Relaxed structures: ScCuSe2

In ScCuSe2, every Sc atom was replaced by Y or Lu. Each began in the structure of ScCuSe2, and the atoms and the lattice relaxed within its symmetry.

ScCuSe2 (Pnma), relaxed in PBEsol:
{"group": "Pnma", "cell": {"a": 13.153, "b": 3.869, "c": 6.27}, "sites": [["Cu", "4c", 0.0475, 0.25, 0.1296], ["Sc", "4c", 0.1279, 0.75, 0.4759], ["Se", "4c", 0.0495, 0.25, 0.7417], ["Se", "4c", 0.2154, 0.25, 0.2643]]}

YCuSe2 (Pnma), relaxed in PBEsol:
{"group": "Pnma", "cell": {"a": 13.789, "b": 4.047, "c": 6.455}, "sites": [["Cu", "4c", 0.0421, 0.25, 0.1374], ["Se", "4c", 0.0467, 0.25, 0.7548], ["Se", "4c", 0.207, 0.25, 0.2513], ["Y", "4c", 0.1289, 0.75, 0.4861]]}

LuCuSe2 (Pnma), relaxed in r2SCAN:
{"group": "Pnma", "cell": {"a": 13.699, "b": 4.036, "c": 6.482}, "sites": [["Cu", "4c", 0.0445, 0.25, 0.1203], ["Lu", "4c", 0.132, 0.75, 0.4878], ["Se", "4c", 0.0439, 0.25, 0.7416], ["Se", "4c", 0.2081, 0.25, 0.2564]]}

LuCuSe2 (Pnma), relaxed in PBEsol:
{"group": "Pnma", "cell": {"a": 13.5, "b": 3.986, "c": 6.399}, "sites": [["Cu", "4c", 0.0435, 0.25, 0.1322], ["Lu", "4c", 0.1287, 0.75, 0.4819], ["Se", "4c", 0.0483, 0.25, 0.7487], ["Se", "4c", 0.2104, 0.25, 0.256]]}

LuCuSe2 (Pnma), held on the lattice of ScCuSe2, relaxed in r2SCAN:
{"group": "Pnma", "cell": {"a": 13.342, "b": 3.919, "c": 6.358}, "sites": [["Cu", "4c", 0.0442, 0.25, 0.1276], ["Lu", "4c", 0.1295, 0.75, 0.4811], ["Se", "4c", 0.0492, 0.25, 0.7469], ["Se", "4c", 0.2117, 0.25, 0.2534]]}

LuCuSe2 (Pnma), held on the lattice of ScCuSe2, relaxed in PBEsol:
{"group": "Pnma", "cell": {"a": 13.153, "b": 3.869, "c": 6.27}, "sites": [["Cu", "4c", 0.0424, 0.25, 0.1357], ["Lu", "4c", 0.1261, 0.75, 0.4749], ["Se", "4c", 0.0548, 0.25, 0.7528], ["Se", "4c", 0.2135, 0.25, 0.251]]}
